Relaxed structures: VSi2

Biaxial strain was applied to VSi2 in the (10-10) plane. Positive strain is tensile. The atoms and the rest of the lattice relaxed, so that the only stress is the imposed one.

VSi2 (P6422), -1.5% biaxial strain in the (10-10) plane, relaxed in r2SCAN (our DFT code):
{"group": "C222", "cell": {"a": 4.464, "b": 7.891, "c": 6.226}, "sites": [["Si", "4h", 0, 0.162, 0.5], ["Si", "8l", 0.2444, 0.0816, 0.8338], ["V", "2c", 0, 0.5, 0.5], ["V", "4k", 0.25, 0.25, 0.1662]]}

VSi2 (P6422), -1.5% biaxial strain in the (10-10) plane, relaxed in PBE (Quantum ESPRESSO):
{"group": "C222", "cell": {"a": 4.498, "b": 7.953, "c": 6.266}, "sites": [["Si", "4h", 0, 0.1621, 0.5], ["Si", "8l", 0.2447, 0.0817, 0.8338], ["V", "2c", 0, 0.5, 0.5], ["V", "4k", 0.25, 0.25, 0.1662]]}

VSi2 (P6422), -1.5% biaxial strain in the (10-10) plane, relaxed in LDA (our DFT code):
{"group": "C222", "cell": {"a": 4.426, "b": 7.828, "c": 6.177}, "sites": [["Si", "4h", 0, 0.1626, 0.5], ["Si", "8l", 0.2454, 0.082, 0.8338], ["V", "2c", 0, 0.5, 0.5], ["V", "4k", 0.25, 0.25, 0.1662]]}

VSi2 (P6422), -3% biaxial strain in the (10-10) plane, relaxed in r2SCAN (our DFT code):
{"group": "C222", "cell": {"a": 4.396, "b": 7.942, "c": 6.132}, "sites": [["Si", "4h", 0, 0.1613, 0.5], ["Si", "8l", 0.2449, 0.0819, 0.8343], ["V", "2c", 0, 0.5, 0.5], ["V", "4k", 0.25, 0.25, 0.1657]]}

VSi2 (P6422), -3% biaxial strain in the (10-10) plane, relaxed in PBE (Quantum ESPRESSO):
{"group": "C222", "cell": {"a": 4.429, "b": 8.006, "c": 6.171}, "sites": [["Si", "4h", 0, 0.1615, 0.5], ["Si", "8l", 0.2452, 0.0821, 0.8342], ["V", "2c", 0, 0.5, 0.5], ["V", "4k", 0.25, 0.25, 0.1656]]}

VSi2 (P6422), -3% biaxial strain in the (10-10) plane, relaxed in LDA (our DFT code):
{"group": "C222", "cell": {"a": 4.358, "b": 7.882, "c": 6.083}, "sites": [["Si", "4h", 0, 0.162, 0.5], ["Si", "8l", 0.2459, 0.0824, 0.8343], ["V", "2c", 0, 0.5, 0.5], ["V", "4k", 0.25, 0.25, 0.1656]]}

VSi2 (P6422), -4.5% biaxial strain in the (10-10) plane, relaxed in r2SCAN (our DFT code):
{"group": "C222", "cell": {"a": 4.328, "b": 8.006, "c": 6.037}, "sites": [["Si", "4h", 0, 0.1607, 0.5], ["Si", "8l", 0.2455, 0.0823, 0.8348], ["V", "2c", 0, 0.5, 0.5], ["V", "4k", 0.25, 0.25, 0.1651]]}

VSi2 (P6422), -4.5% biaxial strain in the (10-10) plane, relaxed in PBE (Quantum ESPRESSO):
{"group": "C222", "cell": {"a": 4.361, "b": 8.074, "c": 6.075}, "sites": [["Si", "4h", 0, 0.1609, 0.5], ["Si", "8l", 0.2457, 0.0825, 0.8348], ["V", "2c", 0, 0.5, 0.5], ["V", "4k", 0.25, 0.25, 0.165]]}

VSi2 (P6422), -4.5% biaxial strain in the (10-10) plane, relaxed in LDA (our DFT code):
{"group": "C222", "cell": {"a": 4.291, "b": 7.95, "c": 5.989}, "sites": [["Si", "4h", 0, 0.1613, 0.5], ["Si", "8l", 0.2465, 0.083, 0.8349], ["V", "2c", 0, 0.5, 0.5], ["V", "4k", 0.25, 0.25, 0.1651]]}

VSi2 (P6422), -4.5% biaxial strain in the (10-10) plane, other dimensions held, relaxed in r2SCAN (our DFT code):
{"group": "C222", "cell": {"a": 4.328, "b": 7.849, "c": 6.037}, "sites": [["Si", "4h", 0, 0.1617, 0.5], ["Si", "8l", 0.2453, 0.082, 0.8344], ["V", "2c", 0, 0.5, 0.5], ["V", "4k", 0.25, 0.25, 0.1656]]}

VSi2 (P6422), -4.5% biaxial strain in the (10-10) plane, other dimensions held, relaxed in PBE (Quantum ESPRESSO):
{"group": "C222", "cell": {"a": 4.361, "b": 7.909, "c": 6.075}, "sites": [["Si", "4h", 0, 0.1618, 0.5], ["Si", "8l", 0.2455, 0.0822, 0.8344], ["V", "2c", 0, 0.5, 0.5], ["V", "4k", 0.25, 0.25, 0.1655]]}

VSi2 (P6422), -4.5% biaxial strain in the (10-10) plane, other dimensions held, relaxed in LDA (our DFT code):
{"group": "C222", "cell": {"a": 4.291, "b": 7.782, "c": 5.989}, "sites": [["Si", "4h", 0, 0.1623, 0.5], ["Si", "8l", 0.2462, 0.0825, 0.8344], ["V", "2c", 0, 0.5, 0.5], ["V", "4k", 0.25, 0.25, 0.1656]]}
